RuPtNi4Si6 (I-42m)

RuPtNi4Si6 was built from PtNi2Si3 (P-4m2; itself made from NiSi2 by substitution) by replacing 50% of the Pt by Ru in an ordered pattern.

We optimised the atoms and lattice with plane-wave LDA in VASP, keeping the symmetry. For comparison we relaxed it with the machine-learned potential PET-OMat-S and r2SCAN (our DFT code).

Computing times, on virtual CPUs of a shared Intel Xeon (Granite Rapids) server
Method | k-points | One run
LDA (VASP) | 6×6×6 | not given
r2SCAN (our DFT code) | 6×6×6 | 3.2 min on 2 CPUs
PET-OMat-S | n/a | under 1 s on 1 CPU
One run is the wall time to compute the 12-atom cell from scratch, at fixed geometry with those k-points, plus any analysis of its bands, orbitals and charges, which differs between methods.

A machine-learned potential finds that this structure, once disturbed, distorts and gains at least 43 meV per atom. The density of states is a broadened average over interpolated bands, and can be 20% or more from the value at the Fermi level itself. The properties listed below are for a state with no moment on Ni.

Formation energy (eV/atom): LDA gives −0.357, PET-OMat-S gives −0.278
Volume per atom (Å³): LDA gives 13.13, PET-OMat-S gives 13.73, r2SCAN gives 13.43
Density of states within 0.4 eV of E_F (states/eV per atom): LDA gives 0.48, r2SCAN gives 0.46

It has no band gap in LDA.

At 0 K, PET-OMat-S finds almost no stiffness against one strain.

The crystal is tetragonal (I-42m). Its primitive cell in POSCAR format:
RuPtNi4Si6
1.0
-3.7463 3.7463 0
-3.7463 -3.7463 0
3.7463 0 5.6128
Si Ni Ru Pt
6 4 1 1
Direct
0 0 0
0.5 0.5 0
0.25 0.25 0.5
0.75 0.75 0.5
0.9919 0.4919 0.9837
0.5081 0.0081 0.0163
0.15 0.1279 0.7779
0.6279 0.65 0.7779
0.35 0.85 0.2221
0.8721 0.3721 0.2221
0.25 0.75 0.5
0.75 0.25 0.5